Relaxed structures: Sr2CaPd4Sb3

One point defect at a time was put into Sr2CaPd4Sb3: Pd vacancy (site 2 of 3); Pd vacancy (site 3 of 3); Sb vacancy (5-fold site). The perfect cell has 30 atoms. Its lattice was held, and the atoms relaxed.

Sr2CaPd4Sb3 (P-4m2), relaxed in r2SCAN:
{"group": "P-4m2", "cell": {"a": 4.635, "c": 11.131}, "sites": [["Ca", "1a", 0, 0, 0], ["Pd", "1c", 0.5, 0.5, 0.5], ["Pd", "1d", 0, 0, 0.5], ["Pd", "2g", 0, 0.5, 0.1418], ["Sb", "1b", 0.5, 0.5, 0], ["Sb", "2g", 0, 0.5, 0.3756], ["Sr", "2g", 0, 0.5, 0.726]]}

Sr2CaPd4Sb3 (P-4m2), relaxed in PBEsol:
{"group": "P-4m2", "cell": {"a": 4.595, "c": 10.999}, "sites": [["Ca", "1a", 0, 0, 0], ["Pd", "1c", 0.5, 0.5, 0.5], ["Pd", "1d", 0, 0, 0.5], ["Pd", "2g", 0, 0.5, 0.141], ["Sb", "1b", 0.5, 0.5, 0], ["Sb", "2g", 0, 0.5, 0.3756], ["Sr", "2g", 0, 0.5, 0.7276]]}

A neutral Pd vacancy (site 2 of 3) in Sr2CaPd4Sb3 (P-4m2), 30-atom cell, relaxed in r2SCAN:
{"group": "C222", "cell": {"a": 6.555, "b": 19.665, "c": 11.131}, "sites": [["Ca", "2a", 0, 0, 0], ["Ca", "4g", 0, 0.3345, 0], ["Pd", "2c", 0, 0.5, 0.5], ["Pd", "4h", 0, 0.1687, 0.5], ["Pd", "4h", 0, 0.3312, 0.5], ["Pd", "4k", 0.25, 0.25, 0.1398], ["Pd", "8l", 0.2482, 0.4166, 0.8552], ["Sb", "2b", 0, 0.5, 0], ["Sb", "4g", 0, 0.1662, 0], ["Sb", "4k", 0.25, 0.25, 0.3736], ["Sb", "8l", 0.2474, 0.0835, 0.6207], ["Sr", "4k", 0.25, 0.25, 0.7277], ["Sr", "8l", 0.2495, 0.0816, 0.2791]]}

A neutral Pd vacancy (site 2 of 3) in Sr2CaPd4Sb3 (P-4m2), 30-atom cell, relaxed in PBEsol:
{"group": "C222", "cell": {"a": 6.499, "b": 19.496, "c": 10.999}, "sites": [["Ca", "2a", 0, 0, 0], ["Ca", "4g", 0, 0.3345, 0], ["Pd", "2c", 0, 0.5, 0.5], ["Pd", "4h", 0, 0.1692, 0.5], ["Pd", "4h", 0, 0.332, 0.5], ["Pd", "4k", 0.25, 0.25, 0.1387], ["Pd", "8l", 0.2487, 0.4168, 0.8551], ["Sb", "2b", 0, 0.5, 0], ["Sb", "4g", 0, 0.166, 0], ["Sb", "4k", 0.25, 0.25, 0.3732], ["Sb", "8l", 0.2434, 0.0825, 0.6191], ["Sr", "4k", 0.25, 0.25, 0.7288], ["Sr", "8l", 0.2481, 0.418, 0.2762]]}

A neutral Pd vacancy (site 3 of 3) in Sr2CaPd4Sb3 (P-4m2), 30-atom cell, relaxed in r2SCAN:
29
Lattice="4.6351 4.6351 0 -9.2702 4.6351 0 0 0 11.1307" pbc="T T T"
Sb -2.45 2.278 0.135
Sb -6.821 6.992 0.135
Pd -6.969 4.602 1.554
Pd 2.318 4.635 1.645
Pd -2.301 4.668 1.554
Sr 0.005 6.906 3.026
Sr -4.64 6.999 3.026
Sr 0 2.318 3.081
Sb -6.948 4.641 4.169
Sb -2.322 4.629 4.169
Sb 2.318 4.635 4.27
Pd -4.635 4.635 5.535
Pd -2.318 6.953 5.545
Pd 0.03 0.119 5.603
Pd 2.171 2.284 5.62
Pd -2.171 2.351 5.62
Pd -0.03 4.516 5.603
Sb 0.036 6.916 6.886
Sb -4.671 6.99 6.886
Sb 0 2.318 7.256
Sr -6.893 4.565 8.023
Sr 2.318 4.635 8.016
Sr -2.377 4.705 8.023
Pd 0.006 6.875 9.508
Pd -4.641 7.03 9.508
Ca 0.011 0.229 10.986
Ca -0.011 4.406 10.986
Ca -4.635 4.635 11.096
Sb -2.318 6.953 11.071

A neutral Pd vacancy (site 3 of 3) in Sr2CaPd4Sb3 (P-4m2), 30-atom cell, relaxed in PBEsol:
29
Lattice="4.5952 4.5952 0 -9.1905 4.5952 0 0 0 10.9989" pbc="T T T"
Sb -2.44 2.257 0.126
Sb -6.751 6.933 0.126
Pd -6.917 4.567 1.526
Pd -2.274 4.624 1.526
Pd 2.298 4.595 1.614
Sr 0 2.298 3.019
Sr 0.001 6.837 2.98
Sr -4.596 6.948 2.98
Sb -6.891 4.61 4.123
Sb -2.299 4.58 4.123
Sb 2.298 4.595 4.224
Pd -4.595 4.595 5.471
Pd -2.298 6.893 5.471
Pd 0.027 0.153 5.553
Pd -2.122 2.326 5.568
Pd 2.122 2.269 5.568
Pd -0.027 4.443 5.553
Sb 0.049 6.843 6.786
Sb -4.644 6.943 6.786
Sb 0 2.298 7.245
Sr -6.821 4.512 7.939
Sr 2.298 4.595 7.941
Sr -2.369 4.678 7.939
Pd 0.002 6.817 9.394
Pd -4.597 6.969 9.394
Ca 0.012 0.248 10.826
Ca -0.012 4.348 10.826
Sb -2.298 6.893 10.942
Ca -4.595 4.595 10.966

A neutral Sb vacancy (5-fold site) in Sr2CaPd4Sb3 (P-4m2), 30-atom cell, relaxed in r2SCAN:
29
Lattice="4.6351 4.6351 0 -9.2702 4.6351 0 0 0 11.1307" pbc="T T T"
Ca -4.635 4.635 0.037
Sb -2.448 2.276 0.22
Sb -6.822 6.994 0.22
Pd -6.981 4.61 1.639
Pd -2.289 4.66 1.639
Pd 2.318 4.635 1.763
Sr 0 2.318 3.145
Sr 0.027 6.898 3.138
Sr -4.662 7.007 3.138
Sb -6.957 4.627 4.261
Sb -2.313 4.643 4.261
Sb 2.318 4.635 4.401
Pd -4.635 4.635 5.613
Pd -2.318 6.953 5.635
Pd 0.029 0.229 5.746
Pd 2.102 2.28 5.705
Pd -2.102 2.355 5.705
Pd -0.029 4.406 5.746
Sb 0.022 6.891 6.94
Sb -4.657 7.014 6.94
Pd 0 2.318 7.639
Sr 2.318 4.635 8.01
Sr -2.322 4.597 8.083
Sr -6.949 4.674 8.083
Pd 0.017 6.878 9.566
Pd -4.652 7.027 9.566
Ca -0.006 0.24 11.025
Ca 0.006 4.395 11.025
Sb -2.318 6.953 11.126

A neutral Sb vacancy (5-fold site) in Sr2CaPd4Sb3 (P-4m2), 30-atom cell, relaxed in PBEsol:
29
Lattice="4.5952 4.5952 0 -9.1905 4.5952 0 0 0 10.9989" pbc="T T T"
Ca -4.595 4.595 0.029
Sb -2.298 6.893 0.002
Sb -2.439 2.252 0.203
Sb -6.752 6.938 0.203
Pd -6.926 4.578 1.609
Pd -2.264 4.613 1.609
Pd 2.298 4.595 1.729
Sr 0 2.298 3.091
Sr 0.021 6.834 3.084
Sr -4.616 6.952 3.084
Sb -6.907 4.601 4.215
Sb -2.283 4.59 4.215
Sb 2.298 4.595 4.353
Pd -4.595 4.595 5.539
Pd -2.298 6.893 5.555
Pd 0.023 0.261 5.704
Pd -2.054 2.329 5.666
Pd 2.054 2.266 5.666
Pd -0.023 4.334 5.704
Sb 0.039 6.819 6.836
Sb -4.634 6.967 6.836
Pd 0 2.298 7.624
Sr 2.298 4.595 7.94
Sr -6.879 4.621 7.996
Sr -2.311 4.569 7.996
Pd 0.007 6.819 9.449
Pd -4.602 6.967 9.449
Ca -0.002 0.257 10.868
Ca 0.002 4.338 10.868
